Relaxed structures: Sn3PtS6Te2

In Sn3PtS6Te2, one Sn atom in 12 (next to 4 S and 2 Te) was replaced by Al, Ga or In. All runs used one cell of 48 atoms, in which the atoms and the lattice relaxed.

Sn3PtS6Te2 (Cm), relaxed in r2SCAN:
{"group": "Cm", "cell": {"a": 12.762, "b": 7.836, "c": 7.407, "beta": 124.51}, "sites": [["Pt", "2a", 0.1237, 0.5, 0.3756], ["S", "2a", 0.3577, 0.5, 0.6056], ["S", "2a", 0.379, 0, 0.6286], ["S", "4b", 0.1187, 0.2843, 0.6059], ["S", "4b", 0.1295, 0.2861, 0.1518], ["Sn", "2a", 0.1259, 0.5, 0.8758], ["Sn", "4b", 0.3746, 0.2525, 0.3874], ["Te", "2a", 0.3686, 0, 0.1004], ["Te", "2a", 0.3996, 0.5, 0.1239]]}

Sn3PtS6Te2 (Cm), relaxed in PBEsol:
{"group": "Cm", "cell": {"a": 12.67, "b": 7.738, "c": 7.33, "beta": 124.61}, "sites": [["Pt", "2a", 0.1233, 0.5, 0.3759], ["S", "2a", 0.3565, 0.5, 0.6087], ["S", "2a", 0.3782, 0, 0.6317], ["S", "4b", 0.1201, 0.282, 0.6066], ["S", "4b", 0.1277, 0.2836, 0.1513], ["Sn", "2a", 0.1273, 0.5, 0.8779], ["Sn", "4b", 0.3744, 0.252, 0.3875], ["Te", "2a", 0.3671, 0, 0.0934], ["Te", "2a", 0.4032, 0.5, 0.1217]]}

Al substituting for Sn (next to 4 S and 2 Te) in Sn3PtS6Te2 (Cm), 1 in 12, relaxed in r2SCAN:
48
Lattice="-4.3032 7.6475 6.0371 -4.3677 -7.653 5.9977 4.3384 0.0476 12.0367" pbc="T T T"
S -1.228 -2.152 3.81
S -1.212 2.126 3.825
Pt -2.161 -3.866 5.267
Pt -2.175 3.832 5.255
S -3.092 -2.197 6.693
S -3.115 2.165 6.686
S -3.125 5.507 6.671
S -3.003 -5.54 6.761
S 0.041 -0.012 6.81
Sn -0.99 -2.005 8.195
Sn -1.023 1.94 8.194
Sn -4.282 -3.881 8.31
Sn 2.184 0.022 8.286
Sn -4.319 3.833 8.303
S -5.55 -2.162 9.793
S 0.984 -1.673 9.833
S 0.971 1.701 9.818
S -5.515 2.12 9.813
Te -2.287 -0.023 9.89
Te -2.075 -3.887 10.101
Te -2.078 3.878 10.096
Pt 0.005 0.018 11.271
S -0.978 -5.924 12.693
S -4.537 -3.797 12.683
S -0.958 -1.625 12.711
S 2.02 0.023 12.698
S -0.924 1.713 12.673
S -0.9 6.039 12.684
S -4.339 0.077 12.793
S -4.46 3.734 12.751
Al -5.275 1.896 14.07
Sn 1.116 -1.857 14.229
Sn -5.403 -1.836 14.169
Sn 1.16 1.936 14.2
Sn -2.209 0.089 14.284
S -3.509 1.77 15.72
S -3.412 -1.604 15.807
Te -6.625 0.186 15.84
Te -0.129 -3.812 15.932
Te -0.124 3.881 15.888
Te 0.04 0.062 16.11
Pt -4.365 0.084 17.253
S -2.321 0.059 18.671
S -2.099 -3.81 18.819
S -2.119 3.876 18.838
Sn -3.171 -1.858 20.178
Sn -3.172 1.936 20.216
Te -4.24 0.031 22.125

Al substituting for Sn (next to 4 S and 2 Te) in Sn3PtS6Te2 (Cm), 1 in 12, relaxed in PBEsol:
48
Lattice="-4.2476 7.4988 5.9909 -4.3252 -7.5098 5.949 4.3252 0.0526 11.9676" pbc="T T T"
S -1.213 -2.089 3.799
S -1.187 2.057 3.813
Pt -2.137 -3.799 5.225
Pt -2.149 3.76 5.212
S -3.059 -2.131 6.633
S -3.084 2.091 6.616
S -3.097 5.432 6.605
S -2.968 -5.468 6.706
S 0.079 -0.017 6.734
Sn -0.955 -1.967 8.135
Sn -1.003 1.893 8.138
Sn 2.196 0.025 8.243
Sn -4.246 3.756 8.248
Sn -4.213 -3.808 8.262
S -5.486 -2.094 9.729
S 1.007 -1.675 9.784
S 0.984 1.694 9.768
S -5.442 2.042 9.752
Te -2.279 -0.044 9.851
Te -2.05 -3.805 10.116
Te -2.047 3.797 10.093
Pt 0.029 0.012 11.193
S -0.958 -5.769 12.596
S -4.479 -3.729 12.559
S -0.93 -1.624 12.614
S 2.038 0.019 12.579
S -0.892 1.71 12.569
S -4.383 3.652 12.622
S -0.866 5.906 12.574
S -4.253 0.064 12.665
Al -5.189 1.84 13.946
Sn -5.343 -1.8 14.075
Sn 1.135 -1.824 14.136
Sn 1.186 1.904 14.103
Sn -2.148 0.093 14.191
S -3.459 1.781 15.612
S -3.353 -1.592 15.709
Te -6.566 0.239 15.738
Te -0.123 3.821 15.811
Te -0.13 -3.744 15.866
Te 0.06 0.073 16.071
Pt -4.299 0.098 17.124
S -2.261 0.058 18.491
S -2.013 -3.743 18.658
S -2.036 3.803 18.68
Sn -3.1 -1.829 20.022
Sn -3.096 1.902 20.071
Te -4.166 0.027 22.038

Ga substituting for Sn (next to 4 S and 2 Te) in Sn3PtS6Te2 (Cm), 1 in 12, relaxed in r2SCAN:
48
Lattice="-4.3079 7.6684 6.0306 -4.3623 -7.6716 5.9951 4.3466 0.042 12.0339" pbc="T T T"
S -1.213 -2.153 3.806
S -1.211 2.142 3.821
Pt -2.164 -3.862 5.263
Pt -2.178 3.842 5.253
S -3.031 -5.528 6.728
S -3.08 -2.191 6.697
S -3.122 2.171 6.678
S -3.122 5.518 6.673
S 0.048 -0.04 6.807
Sn -0.979 -2.037 8.208
Sn -1.029 1.922 8.185
Sn -4.281 -3.872 8.31
Sn 2.186 0.023 8.28
Sn -4.323 3.842 8.294
S -5.556 -2.163 9.792
S 1 -1.677 9.834
S 0.968 1.7 9.811
S -5.521 2.136 9.811
Te -2.281 -0.034 9.886
Te -2.085 3.883 10.099
Te -2.119 -3.814 10.169
Pt 0.011 0.014 11.267
S -0.97 -5.931 12.687
S -4.537 -3.829 12.687
S -0.935 -1.636 12.708
S 2.027 0.031 12.69
S -0.927 1.704 12.67
S -4.474 3.729 12.727
S -0.902 6.067 12.672
S -4.299 -0.018 12.751
Ga -5.25 1.799 13.982
Sn -5.401 -1.87 14.185
Sn 1.14 -1.859 14.227
Sn 1.164 1.946 14.195
Sn -2.182 0.068 14.289
S -3.492 1.768 15.708
S -3.404 -1.605 15.814
Te -6.603 0.235 15.826
Te -0.124 -3.803 15.916
Te -0.119 3.892 15.879
Te 0.061 0.064 16.103
Pt -4.357 0.1 17.241
S -2.318 0.065 18.666
S -2.09 -3.815 18.813
S -2.11 3.882 18.831
Sn -3.172 -1.857 20.173
Sn -3.175 1.945 20.214
Te -4.236 0.038 22.107

Ga substituting for Sn (next to 4 S and 2 Te) in Sn3PtS6Te2 (Cm), 1 in 12, relaxed in PBEsol:
48
Lattice="-4.2497 7.4933 5.9829 -4.3211 -7.5079 5.9497 4.3489 0.0443 11.9782" pbc="T T T"
S -1.2 -2.076 3.795
S -1.189 2.059 3.804
Pt -2.142 -3.78 5.221
Pt -2.151 3.756 5.211
S -3.042 -2.113 6.644
S -3.091 2.083 6.608
S -3.089 5.427 6.613
S -2.995 -5.444 6.672
S 0.096 -0.055 6.735
Sn -1.005 1.857 8.13
Sn -0.935 -2.006 8.157
Sn 2.208 0.026 8.246
Sn -4.243 3.75 8.242
Sn -4.205 -3.791 8.268
S -5.493 -2.089 9.73
S -5.451 2.046 9.746
S 1.036 -1.681 9.792
S 0.984 1.689 9.767
Te -2.264 -0.07 9.858
Te -2.051 3.779 10.101
Te -2.096 -3.731 10.192
Pt 0.046 0.004 11.198
S -0.939 -5.753 12.607
S -4.479 -3.759 12.568
S -0.89 -1.643 12.625
S -4.2 -0.042 12.633
S 2.059 0.028 12.575
S -0.884 1.694 12.578
S -4.392 3.628 12.592
S -0.85 5.909 12.572
Ga -5.154 1.738 13.863
Sn -5.337 -1.837 14.106
Sn 1.179 -1.821 14.14
Sn 1.206 1.908 14.106
Sn -2.113 0.065 14.206
S -3.432 1.774 15.606
S -3.335 -1.598 15.73
Te -6.533 0.286 15.739
Te -0.103 3.817 15.82
Te -0.113 -3.719 15.869
Te 0.087 0.069 16.08
Pt -4.278 0.11 17.124
S -2.241 0.063 18.498
S -1.986 -3.739 18.666
S -2.006 3.793 18.683
Sn -3.081 -1.827 20.027
Sn -3.083 1.903 20.079
Te -4.154 0.028 22.038

In substituting for Sn (next to 4 S and 2 Te) in Sn3PtS6Te2 (Cm), 1 in 12, relaxed in r2SCAN:
48
Lattice="-4.3332 7.7485 5.9943 -4.3143 -7.7562 6.0179 4.3821 -0.0233 12.0542" pbc="T T T"
S -1.193 -2.164 3.774
S -1.207 2.181 3.782
Pt -2.173 -3.844 5.236
Pt -2.167 3.863 5.239
S -3.109 -5.52 6.656
S -3.106 -2.18 6.672
S -3.106 2.192 6.672
S -3.093 5.541 6.667
S 0.054 0.003 6.802
Sn -0.997 -1.989 8.17
Sn -1.006 1.936 8.18
Sn -4.288 -3.892 8.274
Sn 2.209 -0.01 8.301
Sn -4.314 3.878 8.271
S -5.525 -2.208 9.803
S 0.993 -1.701 9.814
S 0.989 1.675 9.823
S -5.534 2.203 9.8
Te -2.267 -0.027 9.888
Te -2.066 -3.88 10.093
Te -2.063 3.865 10.084
Pt 0.029 -0.02 11.272
S -4.475 3.931 12.615
S -0.889 -6.098 12.706
S -4.465 -3.907 12.686
S -0.881 -1.7 12.701
S 2.048 -0.01 12.681
S -0.911 1.647 12.701
S -0.916 6.055 12.702
S -4.211 -0.108 12.778
In -5.275 1.923 14.101
Sn -5.304 -1.952 14.186
Sn 1.198 -1.942 14.206
Sn 1.182 1.905 14.205
Sn -2.124 -0.031 14.323
S -3.326 -1.728 15.85
S -3.321 1.645 15.831
Te -0.085 -3.887 15.896
Te -6.575 -0.019 15.904
Te -0.085 3.848 15.91
Te 0.146 -0.029 16.106
Pt -4.287 -0.032 17.285
S -2.265 -0.029 18.717
S -2.08 -3.897 18.839
S -2.07 3.845 18.822
Sn -3.135 -1.949 20.229
Sn -3.138 1.897 20.219
Te -4.188 -0.023 22.123

In substituting for Sn (next to 4 S and 2 Te) in Sn3PtS6Te2 (Cm), 1 in 12, relaxed in PBEsol:
48
Lattice="-4.2841 7.6205 5.9492 -4.2608 -7.6195 5.965 4.3653 -0.0182 11.9811" pbc="T T T"
S -1.171 -2.099 3.759
S -1.188 2.121 3.768
Pt -2.145 -3.776 5.188
Pt -2.141 3.8 5.197
S -3.067 -5.451 6.591
S -3.069 -2.115 6.604
S -3.076 2.133 6.606
S -3.06 5.478 6.6
S 0.09 0.006 6.726
Sn -0.967 -1.95 8.109
Sn -0.986 1.902 8.124
Sn -4.214 -3.819 8.219
Sn -4.242 3.819 8.217
Sn 2.219 -0.007 8.257
S -5.449 -2.138 9.735
S -5.465 2.148 9.734
S 1.008 -1.695 9.764
Te -2.261 -0.035 9.844
S 1.001 1.675 9.77
Te -2.028 -3.817 10.082
Te -2.031 3.797 10.075
Pt 0.048 -0.016 11.191
S -4.404 3.864 12.484
S -0.864 -5.959 12.598
S -4.394 -3.832 12.551
S -0.855 -1.692 12.602
S 2.061 0 12.559
S -0.885 1.651 12.596
S -0.891 5.933 12.601
S -4.123 -0.093 12.651
In -5.195 1.89 13.986
Sn -5.228 -1.908 14.077
Sn 1.22 -1.902 14.106
Sn 1.202 1.885 14.104
Sn -2.06 -0.021 14.228
S -3.263 -1.713 15.747
S -3.265 1.656 15.723
Te -0.087 -3.812 15.816
Te -6.516 0 15.803
Te -0.088 3.788 15.831
Te 0.173 -0.023 16.061
Pt -4.218 -0.018 17.154
S -2.204 -0.013 18.543
S -1.997 -3.816 18.675
S -1.994 3.797 18.662
Sn -3.063 -1.907 20.078
Sn -3.07 1.884 20.068
Te -4.109 -0.014 22.025
